Relaxed structures from a DFT study of interstitial Zn in InSb (F-43m)

They can include metastable forms and reference structures, such as a clean host or a free molecule. Learned potentials proposed many of the starting structures, and made any amorphous part.

A periodic cell (In27Sb27Zn, charge +1, net moment 1 μB), relaxed in HSE06:
55
Lattice="9.7811 0 -9.7811 0 9.7811 -9.7811 9.7811 9.7811 0" pbc="T T T"
Sb 11.43 11.403 -17.944
Sb 14.686 14.66 -17.947
Sb 17.93 17.916 -17.93
In 9.793 6.527 -16.291
In 13.041 9.782 -16.29
Sb 11.416 8.154 -14.668
Sb 8.136 11.4 -14.657
Sb 14.689 11.407 -14.683
Sb 11.392 14.644 -14.691
Sb 17.946 14.662 -14.686
Sb 14.661 17.911 -14.67
In 6.59 6.518 -13.032
In 9.793 9.782 -13.045
In 16.297 9.777 -13.036
In 13.045 12.985 -13.041
Zn 13.037 16.342 -13.031
Sb 11.418 4.895 -11.417
Sb 8.168 8.173 -11.397
Sb 14.673 8.152 -11.412
Sb 4.908 11.42 -11.396
Sb 11.402 11.407 -11.397
Sb 17.938 11.411 -11.428
Sb 8.142 14.66 -11.398
Sb 14.683 14.665 -11.403
Sb 11.411 17.921 -11.413
In 9.796 6.519 -9.791
In 6.531 9.787 -9.772
In 13.049 9.777 -9.789
In 9.782 13.043 -9.776
In 9.736 0.018 -9.746
In 6.556 3.21 -9.744
In 3.272 6.519 -9.713
Sb 8.149 4.92 -8.156
Sb 11.4 8.17 -8.163
Sb 4.908 8.173 -8.135
Sb 8.154 11.421 -8.149
Sb 14.653 11.408 -8.144
Sb 11.4 14.664 -8.138
In 6.547 0.011 -6.559
In 9.732 3.2 -6.568
In 13.027 6.503 -6.586
In 3.262 3.269 -6.51
In 6.515 6.519 -6.508
In 9.777 9.785 -6.526
In 6.526 13.044 -6.523
Sb 4.888 4.894 -4.886
Sb 8.142 8.169 -4.902
Sb 11.396 11.421 -4.905
In 3.262 0.059 -3.259
In 0.01 3.27 -3.259
In 6.515 3.268 -3.261
In 3.265 6.526 -3.259
In 9.723 6.508 -3.272
In 3.261 3.266 -0.009
In 6.517 6.523 -0.008

A periodic cell (In27Sb27Zn, charge +2), relaxed in DD-RSH-CAM:
55
Lattice="9.7811 0 -9.7811 0 9.7811 -9.7811 9.7811 9.7811 0" pbc="T T T"
Sb 11.463 11.382 -17.985
Sb 14.681 14.662 -17.964
Sb 17.979 17.887 -17.983
In 16.278 13.071 -16.275
Sb 11.422 8.139 -14.676
Sb 8.183 11.432 -14.662
Sb 14.669 11.395 -14.682
Sb 11.387 14.659 -14.695
Sb 17.974 14.655 -14.687
Sb 14.743 17.977 -14.724
Zn 13.61 15.799 -13.607
In 9.802 9.766 -13.069
In 6.714 6.564 -13.011
In 12.992 12.88 -13.003
Sb 17.975 11.377 -11.47
Sb 11.436 4.883 -11.439
Sb 14.666 8.137 -11.424
Sb 4.932 11.422 -11.437
Sb 14.698 14.643 -11.396
Sb 8.166 14.682 -11.43
Sb 11.451 17.932 -11.443
Sb 8.192 8.228 -11.34
Sb 11.343 11.38 -11.347
In 3.268 6.539 -9.771
In 9.828 6.504 -9.82
In 13.063 9.765 -9.8
In 9.754 13.083 -9.751
In 9.807 19.548 -9.811
In 6.658 3.174 -9.749
In 6.509 9.831 -9.741
Sb 8.163 4.952 -8.164
Sb 4.902 8.16 -8.155
Sb 11.339 8.228 -8.182
Sb 14.664 11.423 -8.18
Sb 11.437 14.672 -8.162
Sb 8.13 11.462 -8.125
In 6.665 0.076 -6.656
In 9.757 3.183 -6.656
In 13.022 6.583 -6.697
In 3.285 3.283 -6.527
In 0.036 6.514 -6.53
In 6.515 6.545 -6.511
In 3.258 9.76 -6.522
In 9.748 9.84 -6.495
Sb 4.908 4.899 -4.905
Sb 8.149 8.168 -4.901
Sb 11.453 11.414 -4.916
In 3.292 0.025 -3.269
In 0.049 3.248 -3.282
In 6.536 3.29 -3.277
In 3.275 6.513 -3.281
In 9.768 6.556 -3.261
In 6.505 9.763 -3.261
In 3.283 3.257 -0.045
In 6.523 6.515 -0.033

A periodic cell (In27Sb27Zn), relaxed in DD-RSH-CAM:
55
Lattice="9.7811 0 -9.7811 0 9.7811 -9.7811 9.7811 9.7811 0" pbc="T T T"
Sb 14.689 14.664 -17.952
Sb 11.409 11.401 -17.95
Sb 17.934 17.941 -17.93
In 9.785 6.538 -16.299
In 13.035 9.796 -16.3
Sb 11.416 8.16 -14.668
Sb 8.13 11.399 -14.679
Sb 14.688 11.404 -14.679
Sb 11.381 14.631 -14.702
Sb 17.951 14.667 -14.686
Sb 14.664 17.915 -14.672
In 9.782 9.797 -13.051
In 9.783 3.265 -13.035
In 6.574 6.516 -13.032
In 13.046 6.528 -13.039
In 16.308 9.792 -13.03
In 13.044 12.998 -13.04
Zn 13.039 16.34 -13.032
Sb 11.416 4.895 -11.413
Sb 8.168 8.169 -11.407
Sb 14.673 8.159 -11.411
Sb 4.903 11.422 -11.403
Sb 11.403 11.404 -11.398
Sb 17.945 11.412 -11.408
Sb 8.136 14.665 -11.397
Sb 14.693 14.654 -11.392
Sb 11.41 17.922 -11.412
In 13.038 3.26 -9.78
In 9.785 6.521 -9.78
In 16.307 6.536 -9.78
In 6.527 9.784 -9.776
In 13.053 9.793 -9.778
In 19.528 9.773 -9.765
In 9.781 13.044 -9.777
In 16.316 12.997 -9.766
In 3.273 6.516 -9.729
Sb 8.147 4.902 -8.156
Sb 11.411 8.166 -8.162
Sb 4.899 8.168 -8.135
Sb 8.154 11.412 -8.149
Sb 14.674 11.41 -8.137
Sb 11.399 14.667 -8.133
In 13.028 6.498 -6.57
In 9.75 3.209 -6.55
In 3.267 3.264 -6.518
In 6.526 6.521 -6.516
In 9.78 9.781 -6.522
In 16.313 9.766 -6.55
In 6.526 13.044 -6.522
Sb 4.891 4.895 -4.888
Sb 8.142 8.167 -4.89
Sb 11.4 11.425 -4.9
In 3.261 0.042 -3.26
In 6.525 3.261 -3.265
In 9.738 6.504 -3.272

A periodic cell (In27Sb27Zn, charge +1, net moment 1 μB), relaxed in DD-RSH-CAM:
55
Lattice="9.7811 0 -9.7811 0 9.7811 -9.7811 9.7811 9.7811 0" pbc="T T T"
Sb 11.431 11.404 -17.941
Sb 14.686 14.659 -17.947
Sb 17.931 17.914 -17.93
In 9.793 6.528 -16.292
In 13.039 9.78 -16.29
Sb 11.417 8.151 -14.667
Sb 8.139 11.401 -14.655
Sb 14.689 11.404 -14.684
Sb 11.386 14.639 -14.697
Sb 17.947 14.662 -14.685
Sb 14.671 17.922 -14.678
In 6.592 6.519 -13.033
In 9.793 9.781 -13.046
In 16.297 9.777 -13.035
In 13.044 12.98 -13.041
Zn 13.039 16.339 -13.032
Sb 11.418 4.894 -11.417
Sb 14.671 8.149 -11.414
Sb 8.167 8.172 -11.397
Sb 4.907 11.419 -11.397
Sb 11.401 11.404 -11.397
Sb 17.938 11.41 -11.43
Sb 8.14 14.658 -11.398
Sb 14.69 14.655 -11.395
Sb 11.403 17.928 -11.405
In 9.795 6.52 -9.793
In 6.532 9.789 -9.772
In 13.049 9.777 -9.79
In 9.783 13.044 -9.776
In 9.732 0.025 -9.741
In 6.561 3.206 -9.739
In 3.272 6.52 -9.711
Sb 8.149 4.921 -8.155
Sb 11.4 8.168 -8.164
Sb 4.908 8.172 -8.136
Sb 8.154 11.42 -8.149
Sb 14.651 11.408 -8.145
Sb 11.4 14.663 -8.137
In 6.554 0.02 -6.564
In 9.73 3.2 -6.57
In 13.03 6.507 -6.589
In 3.263 3.27 -6.51
In 6.513 6.519 -6.508
In 9.777 9.787 -6.526
In 6.526 13.044 -6.523
Sb 4.888 4.893 -4.886
Sb 8.141 8.169 -4.903
Sb 11.398 11.421 -4.904
In 3.261 0.061 -3.259
In 0.011 3.27 -3.258
In 6.515 3.268 -3.262
In 3.264 6.525 -3.26
In 9.717 6.511 -3.27
In 3.26 3.267 -0.01
In 6.516 6.525 -0.007

A periodic cell (In27Sb27Zn, charge +2), relaxed in HSE06:
55
Lattice="9.7811 0 -9.7811 0 9.7811 -9.7811 9.7811 9.7811 0" pbc="T T T"
Sb 14.678 14.653 -17.967
Sb 17.903 17.926 -17.959
Sb 11.434 11.426 -17.947
In 13.017 9.764 -16.307
In 19.546 16.321 -16.321
Sb 11.394 8.141 -14.69
Sb 8.139 11.428 -14.652
Sb 14.67 11.393 -14.712
Sb 11.409 14.679 -14.677
Sb 17.916 14.665 -14.724
Sb 14.652 17.953 -14.714
In 6.583 6.541 -13.084
In 9.776 9.763 -13.067
In 13.026 12.948 -13.063
Zn 13.032 16.397 -13.051
Sb 11.391 4.876 -11.45
Sb 17.886 11.426 -11.489
Sb 14.628 14.697 -11.457
Sb 14.636 8.127 -11.448
Sb 8.139 8.173 -11.417
Sb 4.885 11.419 -11.422
Sb 11.372 11.395 -11.419
Sb 8.117 14.653 -11.407
Sb 11.367 17.954 -11.435
In 6.548 3.227 -9.755
In 9.778 6.511 -9.842
In 16.271 6.533 -9.815
In 13.015 9.748 -9.829
In 6.506 9.794 -9.8
In 9.754 13.027 -9.798
In 9.685 0.104 -9.743
In 3.217 6.543 -9.722
Sb 8.123 4.946 -8.18
Sb 4.885 8.176 -8.168
Sb 11.368 8.152 -8.194
Sb 8.133 11.408 -8.171
Sb 14.592 11.426 -8.2
Sb 11.357 14.666 -8.172
In 6.557 0.107 -6.615
In 9.705 3.229 -6.601
In 13.03 6.518 -6.63
In 9.745 9.76 -6.562
In 6.463 6.518 -6.529
In 6.507 13.03 -6.547
In 12.999 13.061 -6.541
Sb 11.353 11.414 -4.954
Sb 4.854 4.88 -4.916
Sb 8.112 8.153 -4.935
In 3.227 0.092 -3.296
In 6.483 3.283 -3.277
In 3.231 6.501 -3.293
In 9.674 6.514 -3.278
In 6.478 9.746 -3.285
In 9.766 13.057 -3.304
In 3.25 3.279 -0.039
